Relaxed structures: SnGeO4

In SnGeO4, every Sn atom was replaced by Si, Ti, Zr or Hf. Each began in the structure of SnGeO4, and the atoms and the lattice relaxed within its symmetry.

TiGeO4 (Pnc2), relaxed in r2SCAN (VASP) (doubtful):
{"group": "Pnc2", "cell": {"a": 4.852, "b": 4.472, "c": 5.378}, "sites": [["Ge", "2a", 0, 0, 0.1605], ["O", "4c", 0.1666, 0.2361, 0.8908], ["O", "4c", 0.3225, 0.7188, 0.6197], ["Ti", "2b", 0.5, 0, 0.8184]]}

TiGeO4 (Pnc2), relaxed in PBEsol (ABINIT):
{"group": "Pnc2", "cell": {"a": 4.837, "b": 4.473, "c": 5.367}, "sites": [["Ge", "2a", 0, 0, 0.162], ["O", "4c", 0.1689, 0.2356, 0.892], ["O", "4c", 0.3233, 0.7193, 0.6191], ["Ti", "2b", 0.5, 0, 0.8158]]}

TiGeO4 (Pnc2), held on the lattice of SnGeO4, relaxed in r2SCAN (VASP):
{"group": "Pnc2", "cell": {"a": 5.007, "b": 4.558, "c": 5.541}, "sites": [["Ge", "2a", 0, 0, 0.1569], ["O", "4c", 0.1664, 0.2307, 0.886], ["O", "4c", 0.3228, 0.7177, 0.6246], ["Ti", "2b", 0.5, 0, 0.8219]]}

TiGeO4 (Pnc2), held on the lattice of SnGeO4, relaxed in PBEsol (ABINIT):
{"group": "Pnc2", "cell": {"a": 5.015, "b": 4.569, "c": 5.553}, "sites": [["Ge", "2a", 0, 0, 0.1566], ["O", "4c", 0.1689, 0.2289, 0.8865], ["O", "4c", 0.3239, 0.7186, 0.6253], ["Ti", "2b", 0.5, 0, 0.8198]]}
